Relaxed structures: Bi6S2Se2Te5

In Bi6S2Se2Te5, a fraction x of the Bi atoms was replaced by In. Every composition used one cell of 15 atoms with 6 of these sites, and the atoms and the lattice relaxed.

InBi5S2Se2Te5 (Cm), relaxed in rVV10:
{"group": "Cm", "cell": {"a": 22.233, "b": 4.324, "c": 10.568, "beta": 104.72}, "sites": [["Bi", "2a", 0.0301, 0, 0.7931], ["Bi", "2a", 0.1392, 0.5, 0.1887], ["Bi", "2a", 0.2054, 0.5, 0.8142], ["Bi", "2a", 0.2965, 0, 0.1806], ["Bi", "2a", 0.4686, 0.5, 0.2087], ["In", "2a", 0.3616, 0, 0.8072], ["S", "2a", 0.2438, 0, 0.6857], ["S", "2a", 0.2615, 0.5, 0.3189], ["Se", "2a", 0.1648, 0, 0.9909], ["Se", "2a", 0.3371, 0.5, 0.0015], ["Te", "2a", 0.0722, 0.5, 0.6248], ["Te", "2a", 0.1079, 0, 0.3707], ["Te", "2a", 0.3917, 0.5, 0.6435], ["Te", "2a", 0.4263, 0, 0.3768], ["Te", "2a", 0.4934, 0, 0.9948]]}

In3Bi3S2Se2Te5 (Cm), relaxed in rVV10:
{"group": "Cm", "cell": {"a": 22.328, "b": 4.269, "c": 10.301, "beta": 105.51}, "sites": [["Bi", "2a", 0.1422, 0.5, 0.1919], ["Bi", "2a", 0.2942, 0, 0.1846], ["Bi", "2a", 0.3563, 0, 0.8], ["In", "2a", 0.034, 0, 0.8057], ["In", "2a", 0.2041, 0.5, 0.7979], ["In", "2a", 0.4824, 0.5, 0.2185], ["S", "2a", 0.2336, 0, 0.6694], ["S", "2a", 0.2643, 0.5, 0.3351], ["Se", "2a", 0.1608, 0, 0.9851], ["Se", "2a", 0.3186, 0.5, 0.9894], ["Te", "2a", 0.0727, 0.5, 0.6508], ["Te", "2a", 0.1108, 0, 0.3797], ["Te", "2a", 0.3997, 0.5, 0.6315], ["Te", "2a", 0.4302, 0, 0.3529], ["Te", "2a", 0.4961, 0, 0.0074]]}

In5BiS2Se2Te5 (Cm), relaxed in rVV10:
{"group": "Cm", "cell": {"a": 22.097, "b": 4.234, "c": 10.302, "beta": 106.81}, "sites": [["Bi", "2a", 0.2935, 0, 0.1793], ["In", "2a", 0.0349, 0, 0.8105], ["In", "2a", 0.1458, 0.5, 0.2042], ["In", "2a", 0.2097, 0.5, 0.7714], ["In", "2a", 0.3615, 0, 0.7977], ["In", "2a", 0.4792, 0.5, 0.2182], ["S", "2a", 0.2432, 0, 0.6595], ["S", "2a", 0.2659, 0.5, 0.3295], ["Se", "2a", 0.1488, 0, 0.0149], ["Se", "2a", 0.3165, 0.5, 0.977], ["Te", "2a", 0.0757, 0.5, 0.6575], ["Te", "2a", 0.1104, 0, 0.3695], ["Te", "2a", 0.4016, 0.5, 0.6448], ["Te", "2a", 0.4289, 0, 0.3576], ["Te", "2a", 0.4847, 0, 0.0085]]}
